Computed properties of SnSrRu2O6 (Imm2)

This crystal was built from BaSrRu2O6 (Imm2; itself made from SrRuO3 by substitution) by replacing Ba by Sn.

We optimised the atoms and lattice with plane-wave PBEsol in VASP, keeping the symmetry. For comparison we relaxed it with the machine-learned potential SevenNet-0.

Computing times, on virtual CPUs of a shared server
Method | k-points | One run
PBEsol (VASP) | 7×7×7 | 3.1 min on 6 CPUs
SevenNet-0 | n/a | under 1 s on 1 CPU
One run is the wall time to compute the 10-atom cell from scratch, at fixed geometry with those k-points, plus any analysis of its bands, orbitals and charges, which differs between methods.

The density of states is a broadened average over interpolated bands, and can be 20% or more from the value at the Fermi level itself. PBEsol often misses the gap of magnetic compounds like this one. Bulk SnSrRu2O6 was computed with parallel spins. At its relaxed geometry under PBEsol, one antiparallel start ends about 35 meV per magnetic atom higher, and no other order was tried.

{"space_group": "Imm2 (No. 44)", "abc_angstrom": [5.52, 7.635, 5.615], "angles": [90, 90, 90], "sites": [["O", "8e", 0.239, 0.1943, 0.2392], ["O", "2a", 0, 0, 0.5869], ["O", "2b", 0, 0.5, 0.4245], ["Sr", "2b", 0.5, 0, 0.497], ["Ru", "4d", 0, 0.2504, 0.4975], ["Sn", "2a", 0, 0, 0.0397]]}

At 0 K, SevenNet-0 finds a vibration that is very soft or unstable.

Property | PBEsol | SevenNet-0
Formation energy (eV/atom) | −1.484 | −1.420
Spin moment per atom (μB) | 0.20 | n/a
Volume per atom (Å³) | 11.83 | 12.62
Bulk modulus (GPa) | n/a | 118
Density of states at E_F (states/eV per atom) | 0.64 | n/a

It has no band gap in PBEsol, and the states at the Fermi level are mainly Ru d and O p.